Computed properties of Sn2ZnS3 (P3m1)

This crystal was built from Cd2ZnS3 (P3m1; itself made from CdS by substitution) by replacing Cd by Sn.

VASP relaxed the cell in PBE, with PBE PAW potentials (S, Zn, Sn_d), a 450 eV cutoff, Gaussian smearing of 0.02 eV. That geometry also served for the hybrid HSE06 (VASP). A copy was also relaxed with the machine-learned potential MACE-MPA-0.

Computing times, on virtual CPUs of a shared server
Method | k-points | One run
PBE (VASP) | 7×7×2 | not given
MS2 (GPAW) | 7×7×2 | 9.2 min on 2 CPUs
HSE06 (VASP) | 4×4×1 | not given
MACE-MPA-0 | n/a | under 1 s on 1 CPU
One run is the wall time to compute the 6-atom cell from scratch, at fixed geometry with those k-points, plus any analysis of its bands, orbitals and charges, which differs between methods.

The cell's proportions changed by 48% as it relaxed. A machine-learned potential finds that this structure, once disturbed, distorts and gains at least 61 meV per atom. The formation energy's elemental references include the S8 molecule.

The crystal is trigonal, P3m1 (No. 156), with a = 3.845 Å, c = 14.026 Å. Its sites are S 1a (0, 0, 0.3039), 1c (2/3, 1/3, 0.5367), 1b (1/3, 2/3, 0.9143); Zn 1c (2/3, 1/3, 0.3377); Sn 1a (0, 0, 0.0177), 1b (1/3, 2/3, 0.6397). Zn has 4 S at 2.27 to 2.79 Å; Sn has 3 S at 2.65 Å.

Property | Method and value
Band gap (eV) | PBE gives 0.99, HSE06 gives 1.68
Formation energy (eV/atom) | PBE gives −0.427, MACE-MPA-0 gives −0.434
Volume per atom (Å³) | PBE gives 29.93, MACE-MPA-0 gives 30.31
Harmonic-mean electron mass (m_e) | PBE gives 0.766
Harmonic-mean hole mass (m_e) | PBE gives 0.50
Highest TO phonon at Γ (cm⁻¹) | PBE gives 330, MACE-MPA-0 gives 296

In PBE the gap is indirect; the valence edge is mainly S p and Zn d; the conduction edge is mainly Sn p and S p.

At 0 K, PBE finds a vibration that is very soft or unstable.